Relaxed structures: In2PSb

Films of In2PSb with (11-20) faces were cut to different thicknesses. Each has the bulk's composition, and bare surfaces. Indices refer to the conventional cell of the ordered crystal (R-3m). The in-plane lattice was held at the bulk's, and all atoms relaxed.

In2PSb (R-3m), relaxed in PBE (GPAW):
{"group": "R-3m", "cell": {"a": 3.995, "c": 21.577}, "sites": [["In", "6c", 0, 0, 0.2373], ["P", "3b", 0, 0, 0.5], ["Sb", "3a", 0, 0, 0]]}

The (11-20) surface of In2PSb (R-3m), 6.0 Å film, relaxed in PBE (GPAW):
12
Lattice="7.5533 -0.0076 0 -2.106 6.5907 0 0 0 17.0011" pbc="T T F"
P 3.777 -0.004 6.432
In 1.641 1.718 6.579
In 3.806 4.865 6.579
Sb -1.053 3.295 7.024
Sb 0 0 8.501
In 4.654 1.352 8.501
P 2.724 3.292 8.501
In 0.794 5.231 8.501
Sb -1.053 3.295 9.977
In 1.641 1.718 10.422
In 3.806 4.865 10.422
P 3.777 -0.004 10.569

The (11-20) surface of In2PSb (R-3m), 8.0 Å film, relaxed in PBE (GPAW):
16
Lattice="7.5533 -0.0076 0 -2.106 6.5907 0 0 0 19.0016" pbc="T T F"
P 3.777 -0.004 6.345
Sb -1.053 3.295 6.625
In 1.453 1.49 6.861
In 3.994 5.093 6.861
In 4.684 1.472 8.242
In 0.764 5.111 8.242
P 2.724 3.292 8.561
Sb 0 0 9.235
Sb -1.053 3.295 9.767
P 3.777 -0.004 10.441
In 1.817 1.816 10.76
In 3.631 4.767 10.76
In 5.047 1.797 12.141
In 0.4 4.786 12.141
Sb 0 0 12.377
P 2.724 3.292 12.657
